Computed properties of TiNbCo2Cu (Ama2)

This crystal was built from Ti2Co2Cu (P4/mbm) by replacing 50% of the Ti by Nb in an ordered pattern, then rearranging the Nb and Ti atoms into a pattern of space group Ama2.

Our DFT code relaxed the cell in r2SCAN, with our DFT code's soft PAW datasets, plane waves to 500 eV, Gaussian smearing of 0.1 eV. That geometry also served for the hybrid HSE06 (our DFT code). A copy was also relaxed with PBEsol (our DFT code).

Computing times, on virtual CPUs of a shared AMD EPYC server
Method | k-points | One run
r2SCAN (our DFT code) | 6×5×5 | 2.7 min on 2 CPUs
r2SCAN (VASP) | 6×5×5 | not given
PBEsol (our DFT code) | 6×5×5 | 3.5 min on 1 CPU
r2SCAN+rVV10 (our DFT code) | 6×5×5 | 1.7 min on 2 CPUs
HSE06 (our DFT code) | 6×5×5 | 2.9 min on 16 CPUs
HISS (our DFT code) | 6×5×5 | 2.7 min on 16 CPUs
One run is the wall time to compute the 20-atom cell from scratch, at fixed geometry with those k-points, plus any analysis of its bands, orbitals and charges, which differs between methods.

The properties listed below are for a state with no moment on Co. HSE06 tends to make a metal's bands too wide and its moments too large, so a GGA is often nearer to measurement. The density of states is a broadened average over interpolated bands, and can be 20% or more from the value at the Fermi level itself. The k-mesh alone can make changes of about 3% in the density of states, so its trend here is hardly resolved.

The crystal is orthorhombic (Ama2). Its primitive cell in POSCAR format:
TiNbCo2Cu
1.0
0 0 5.8529
6.7731 -0.0065 0
-0.0065 6.7731 0
Nb Ti Co Cu
4 4 8 4
Direct
0 0.1676 0.6681
0.5 0.1635 0.6722
0 0.3308 0.1764
0.5 0.6718 0.8354
0 0.8308 0.3307
0.5 0.8261 0.3354
0.5 0.3342 0.1726
0 0.668 0.8388
0.25 0.3661 0.8707
0.75 0.3661 0.8707
0.25 0.6335 0.1381
0.75 0.6335 0.1381
0.2588 0.1291 0.3661
0.7412 0.1291 0.3661
0.2412 0.8615 0.6337
0.7588 0.8615 0.6337
0.2499 0.9986 0.0029
0.7501 0.9986 0.0029
0.2501 0.4983 0.5032
0.7499 0.4983 0.5032

At 0 K, PBEsol finds no imaginary vibration at the zone centre.

Method | Formation energy (eV/atom) | Volume per atom (Å³) | Bulk modulus (GPa) | Density of states within 0.4 eV of E_F (states/eV per atom)
r2SCAN | −0.057 | 13.42 | n/a | 0.77
HSE06 | n/a | n/a | n/a | 0.53
PBEsol | −0.159 | 13.20 | 192 | 0.86

It has no band gap in r2SCAN. It has none in HSE06 or HISS either.